Relaxed structures: TaIr2

Films of TaIr2 were cut with (001) or (101) faces. Each has the bulk's composition, and bare surfaces. Indices refer to the conventional cell of the ordered crystal (I41/amd). On the cubic axes of the simpler crystal in which Ta and Ir aren't told apart, (001) is of the type {100} and (101) is of the type {610}. The in-plane lattice was held at the bulk's, and all atoms relaxed.

TaIr2 (I41/amd), relaxed in PBEsol:
{"group": "I4_1/amd", "origin": 2, "cell": {"a": 3.879, "c": 23.983}, "sites": [["Ir", "8e", 0, 0.25, 0.1254], ["Ir", "8e", 0, 0.25, 0.7922], ["Ta", "8e", 0, 0.25, 0.2966]]}

The (001) surface of TaIr2 (I41/amd), 12.0 Å film, relaxed in r2SCAN:
12
Lattice="3.8929 0 0 0 3.8929 0 0 0 22.9585" pbc="T T F"
Ir 0 0 6.576
Ta 1.946 1.946 6.551
Ir 1.946 0 8.476
Ir 0 1.946 8.468
Ta 1.946 1.946 10.355
Ir 0 0 10.472
Ir 0 1.946 12.486
Ta 1.946 0 12.603
Ir 0 0 14.49
Ir 1.946 1.946 14.482
Ta 1.946 0 16.408
Ir 0 1.946 16.383

The (001) surface of TaIr2 (I41/amd), 12.0 Å film, relaxed in PBEsol:
12
Lattice="3.8786 0 0 0 3.8786 0 0 0 22.9585" pbc="T T F"
Ir 0 0 6.6
Ta 1.939 1.939 6.571
Ir 1.939 0 8.493
Ir 0 1.939 8.482
Ta 1.939 1.939 10.368
Ir 0 0 10.475
Ir 0 1.939 12.483
Ta 1.939 0 12.591
Ir 0 0 14.477
Ir 1.939 1.939 14.466
Ta 1.939 0 16.387
Ir 0 1.939 16.359

The (101) surface of TaIr2 (I41/amd), 7.7 Å film, relaxed in r2SCAN:
24
Lattice="3.8929 0 0 -1.9465 12.2053 0 0 0 20.3034" pbc="T T F"
Ta 1.946 4.068 6.8
Ir 0 5.854 6.904
Ta 1.946 7.692 7.152
Ir 0 9.793 7.483
Ir 1.946 11.823 7.713
Ir 1.946 1.703 8.057
Ir 0 3.633 8.531
Ir 1.946 5.614 8.799
Ir 0 7.576 9.049
Ta 1.946 9.711 9.227
Ir 0 11.562 9.578
Ta 0 1.232 9.711
Ta 1.946 3.467 10.593
Ir 0 5.343 10.726
Ta 1.946 7.194 11.077
Ir 0 9.329 11.254
Ir 1.946 11.291 11.505
Ir 1.946 1.066 11.772
Ir 0 2.996 12.247
Ir 1.946 5.082 12.59
Ir 0 7.112 12.821
Ta 1.946 9.213 13.151
Ir 0 11.051 13.4
Ta 0 0.631 13.503

The (101) surface of TaIr2 (I41/amd), 7.7 Å film, relaxed in PBEsol:
24
Lattice="3.8786 0 0 -1.9393 12.1472 0 0 0 20.3034" pbc="T T F"
Ta 1.939 4.038 6.794
Ir 0 5.84 6.902
Ta 1.939 7.694 7.161
Ir 0 9.769 7.506
Ir 1.939 11.776 7.747
Ir 1.939 1.69 8.087
Ir 0 3.618 8.502
Ir 1.939 5.602 8.782
Ir 0 7.546 9.049
Ta 1.939 9.664 9.249
Ir 0 11.522 9.608
Ta 0 1.233 9.757
Ta 1.939 3.444 10.546
Ir 0 5.303 10.696
Ta 1.939 7.16 11.054
Ir 0 9.278 11.255
Ir 1.939 11.222 11.522
Ir 1.939 1.059 11.801
Ir 0 2.987 12.216
Ir 1.939 5.048 12.556
Ir 0 7.055 12.797
Ta 1.939 9.131 13.142
Ir 0 10.984 13.401
Ta 0 0.639 13.509
